Computed properties of Ba2CoIr3Cu2 (Pm)

This crystal was built from BaIr2Ni (R3m) by replacing Ni by Cu, then replacing 25% of the Ir by Co in an ordered pattern.

Structure relaxed by r2SCAN in a DFT program. Relaxed separately: the hybrid HSE06 and PBEsol.

Computing times, on virtual CPUs of a shared AMD EPYC server
Method | k-points | One run
r2SCAN | 8×6×5 | 3.9 min on 4 CPUs
PBEsol | 8×6×5 | 1.8 min on 2 CPUs
r2SCAN+rVV10 | 8×6×5 | 2.6 min on 2 CPUs
HSE06 | 7×5×4 | 2.5 min on 16 CPUs
PBEsol+DMFT (w2dynamics) | 8×6×6 | not given
One run is the wall time to compute the 8-atom cell from scratch, at fixed geometry with those k-points, plus any analysis of its bands, orbitals and charges, which differs between methods. DMFT's k-points and times are for primitive cells, which can have fewer atoms, and one run covers its bands and all the iterations of its loop.

r2SCAN tends to overstate a metal's moments. HSE06 tends to make a metal's bands too wide and its moments too large, so a GGA is often nearer to measurement. Bulk Ba2CoIr3Cu2 was computed with parallel spins. At its relaxed geometry under PBEsol, the lower of two antiparallel starts ends within 15 meV per magnetic atom, so the true order is left open. That test may not hold for r2SCAN, which finds much larger moments.

{"space_group": "Pm (No. 6)", "abc_angstrom": [6.11, 4.318, 7.436], "angles": [90, 114.25, 90], "sites": [["Cu", "1a", 0.5551, 0, 0.1805], ["Cu", "1b", 0.5438, 0.5, 0.6879], ["Ba", "1a", 0.9997, 0, 0.9972], ["Ba", "1b", 0.9991, 0.5, 0.4993], ["Co", "1b", 0.4708, 0.5, 0.9925], ["Ir", "1a", 0.4709, 0, 0.4897], ["Ir", "1a", 0.4452, 0, 0.8196], ["Ir", "1b", 0.4445, 0.5, 0.3096]]}

Method | Formation energy (eV/atom) | Spin moment per atom (μB) | Volume per atom (Å³) | Bulk modulus (GPa)
r2SCAN | −0.167 | 0.32 | 22.36 | n/a
HSE06 | −0.173 | 0.34 | 22.53 | n/a
PBEsol | −0.039 | 0.26 | 21.57 | 89

It has no band gap in r2SCAN. It has none in HSE06 either. Dynamical mean-field theory (PBEsol+DMFT in w2dynamics; U = 7.3 eV and J = 0.88 eV on Co d) describes the paramagnet at 600 K. Such results depend on U and J. The paramagnet is a metal whose quasiparticles are damped, so its mass enhancement is rough. It has a mass enhancement of 2.8 and unscreened d moments of up to 1.3 μB.

At 0 K, r2SCAN finds no imaginary vibration at the zone centre. Its r2SCAN energy of mixing from BaIr2Cu and BaCo2Cu in the R3m structure is −61 meV/atom.